Crystal record: BVO4 (Cmmm)

This crystal was derived from GaVO4 (Cmmm; itself made from GeO2 by substitution) by replacing Ga by Fe, then replacing Fe by B.

The geometry is from PBEsol (Quantum ESPRESSO, 50 Ry cutoff) under symmetry constraints. Single-point runs followed with PBEsol+U (VASP; U = 3.1 eV on V d, U = 4.3 eV on Fe d). Values from the machine-learned potential SevenNet-0 follow a separate relaxation.

Computing times, on virtual CPUs of a shared server
Method | k-points | One run
PBEsol (Quantum ESPRESSO) | 8×8×14 | 92 s on 2 CPUs
PBEsol+U (VASP) | 8×8×14 | not given
TPSS (VASP) | 8×8×14 | not given
SevenNet-0 | n/a | under 1 s on 1 CPU
One run is the wall time to compute the 6-atom cell from scratch, at fixed geometry with those k-points, plus any analysis of its bands, orbitals and charges, which differs between methods.

A machine-learned potential finds that this structure, once disturbed, distorts and gains at least 476 meV per atom.

The crystal is orthorhombic (Cmmm). Its primitive cell in extended XYZ format, in Å:
6
Lattice="3.2593 -2.9666 0 3.2593 2.9666 0 0 0 2.5348" pbc="T T T"
O 3.259 1.042 0
O 5.226 0 1.267
O 3.259 -1.042 0
O 1.293 0 1.267
V 0 0 0
B 3.259 0 1.267

V has 6 O at 1.81 to 1.93 Å; B has 6 O at 1.64 to 1.97 Å.

Property | PBEsol | PBEsol+U | SevenNet-0
Band gap (eV) | 0.11 | 0.23 | n/a
Formation energy (eV/atom) | −1.838 | n/a | n/a
Volume per atom (Å³) | 8.17 | n/a | 8.45
Highest TO phonon at Γ (cm⁻¹) | 907 | n/a | 938

The PBEsol gap is so narrow that the bands may be crossed or inverted.

At 0 K, PBEsol finds it unstable against strain.